Relaxed structures: HfZrTi2Si8

In HfZrTi2Si8, one Ti atom in 4 was replaced by V, Nb or Ta. All runs used one cell of 24 atoms, in which the atoms and the lattice relaxed.

V substituting for Ti in HfZrTi2Si8 (Cm), 1 in 4, relaxed in r2SCAN:
24
Lattice="0.0004 7.1639 0.0005 7.2054 0.0004 0.0001 -3.6029 -1.7917 -7.0494" pbc="T T T"
Si 0.015 0.02 -6.137
Si 3.587 0.026 -6.139
Si 0.014 3.562 -6.138
Si 3.588 3.557 -6.138
Ti -1.802 1.79 -5.604
V 1.801 1.786 -5.558
Ti -1.8 5.374 -5.607
Ti 1.801 5.376 -5.602
Si -1.805 0 -3.622
Si 1.805 0.007 -3.621
Si 0.01 1.792 -3.637
Si 3.593 1.785 -3.637
Si -1.797 3.582 -3.63
Si 1.799 3.574 -3.635
Si 0.001 5.37 -3.63
Si 3.603 5.379 -3.631
Zr -0.002 0.001 -1.496
Hf 3.604 0.002 -1.498
Hf 0.001 3.58 -1.513
Zr 3.602 3.58 -1.51
Si 5.404 1.809 -0.656
Si 5.405 5.355 -0.654
Si 1.802 1.796 -0.644
Si 1.802 5.367 -0.647

V substituting for Ti in HfZrTi2Si8 (Cm), 1 in 4, relaxed in PBEsol:
24
Lattice="0.0003 7.1471 0.0006 7.1958 0.0003 0 -3.5979 -1.7875 -6.9335" pbc="T T T"
Si 0.014 0.019 -6.016
Si 3.583 0.023 -6.018
Si 0.014 3.554 -6.018
Si 3.583 3.55 -6.018
Ti -1.8 1.786 -5.525
V 1.799 1.781 -5.481
Ti -1.798 5.36 -5.526
Ti 1.799 5.363 -5.522
Si -1.802 0.001 -3.556
Si 1.802 0.007 -3.556
Si 0.009 1.788 -3.573
Si 3.589 1.782 -3.572
Si -1.795 3.573 -3.564
Si 1.797 3.565 -3.57
Si 0.001 5.358 -3.567
Si 3.598 5.365 -3.568
Zr -0.002 0.001 -1.457
Hf 3.599 0.002 -1.459
Hf 0.002 3.572 -1.471
Zr 3.597 3.572 -1.469
Si 1.799 1.791 -0.665
Si 5.397 1.802 -0.679
Si 5.397 5.345 -0.677
Si 1.799 5.356 -0.669

Nb substituting for Ti in HfZrTi2Si8 (Cm), 1 in 4, relaxed in r2SCAN:
24
Lattice="-0.0001 7.1992 0.0006 7.2304 -0.0001 -0.0002 -3.615 -1.8004 -7.1099" pbc="T T T"
Si -0.01 -0.019 -6.229
Si 3.625 -0.014 -6.23
Si -0.009 3.619 -6.226
Si 3.624 3.614 -6.224
Ti -1.809 1.799 -5.639
Nb 1.809 1.798 -5.62
Ti -1.807 5.4 -5.638
Ti 1.807 5.4 -5.637
Si -1.804 3.602 -3.65
Si 3.619 5.402 -3.65
Si -1.811 -0.001 -3.648
Si 1.812 -0.017 -3.619
Si -0.014 1.804 -3.63
Si 3.629 1.794 -3.628
Si 1.803 3.617 -3.622
Si -0.004 5.394 -3.649
Zr 0.001 -0.003 -1.512
Hf 3.614 -0.002 -1.514
Hf -0.006 3.601 -1.519
Zr 3.621 3.601 -1.516
Si 1.808 1.804 -0.675
Si 5.423 1.791 -0.686
Si 1.807 5.394 -0.669
Si 5.423 5.408 -0.683

Nb substituting for Ti in HfZrTi2Si8 (Cm), 1 in 4, relaxed in PBEsol:
24
Lattice="-0.0001 7.1809 0.0005 7.216 -0.0001 -0.0002 -3.6078 -1.7957 -6.9943" pbc="T T T"
Si -0.012 -0.02 -6.106
Si 3.62 -0.016 -6.106
Si -0.011 3.61 -6.102
Si 3.619 3.606 -6.1
Ti -1.805 1.794 -5.56
Ti -1.803 5.386 -5.558
Ti 1.803 5.387 -5.557
Nb 1.805 1.793 -5.543
Si -1.807 -0.001 -3.584
Si 1.808 -0.016 -3.555
Si -0.015 1.798 -3.567
Si 3.623 1.791 -3.565
Si -1.801 3.593 -3.586
Si 1.801 3.607 -3.558
Si -0.004 5.382 -3.588
Si 3.612 5.388 -3.589
Zr 0.001 -0.002 -1.473
Hf 3.607 -0.002 -1.474
Hf -0.005 3.592 -1.479
Zr 3.613 3.592 -1.477
Si 1.804 1.799 -0.698
Si 5.412 1.786 -0.707
Si 1.804 5.381 -0.691
Si 5.412 5.394 -0.704

Ta substituting for Ti in HfZrTi2Si8 (Cm), 1 in 4, relaxed in r2SCAN:
24
Lattice="0 7.1961 0.0006 7.2271 0 -0.0003 -3.6132 -1.7996 -7.1062" pbc="T T T"
Si -0.009 -0.02 -6.224
Si 3.623 -0.015 -6.225
Si -0.009 3.617 -6.221
Si 3.623 3.612 -6.219
Ti -1.808 1.798 -5.635
Ta 1.808 1.797 -5.619
Ti -1.806 5.398 -5.632
Ti 1.806 5.398 -5.633
Si -1.81 -0.001 -3.645
Si 1.811 -0.015 -3.621
Si -0.012 1.803 -3.629
Si 3.626 1.794 -3.628
Si -1.803 3.6 -3.649
Si 1.803 3.614 -3.623
Si -0.003 5.392 -3.648
Si 3.618 5.4 -3.649
Zr 0.003 -0.002 -1.51
Hf 3.611 -0.002 -1.513
Hf -0.006 3.6 -1.52
Zr 3.62 3.599 -1.516
Si 1.807 1.805 -0.676
Si 5.42 1.792 -0.683
Si 1.806 5.39 -0.671
Si 5.421 5.404 -0.681

Ta substituting for Ti in HfZrTi2Si8 (Cm), 1 in 4, relaxed in PBEsol:
24
Lattice="0 7.1796 0.0004 7.2145 0 -0.0002 -3.607 -1.7953 -6.9929" pbc="T T T"
Si -0.012 -0.021 -6.104
Si 3.619 -0.018 -6.104
Si -0.011 3.611 -6.1
Si 3.619 3.608 -6.099
Ti -1.805 1.793 -5.558
Ti -1.802 5.386 -5.554
Ti 1.803 5.386 -5.554
Ta 1.805 1.793 -5.544
Si -1.807 -0.001 -3.582
Si 1.807 -0.016 -3.556
Si -0.014 1.798 -3.567
Si 3.622 1.791 -3.565
Si -1.801 3.592 -3.586
Si 1.8 3.606 -3.558
Si -0.004 5.381 -3.588
Si 3.612 5.387 -3.589
Zr 0.003 -0.002 -1.472
Hf 3.605 -0.002 -1.474
Hf -0.006 3.592 -1.48
Zr 3.614 3.592 -1.477
Si 1.804 1.801 -0.699
Si 5.411 1.786 -0.706
Si 1.803 5.378 -0.693
Si 5.411 5.393 -0.703
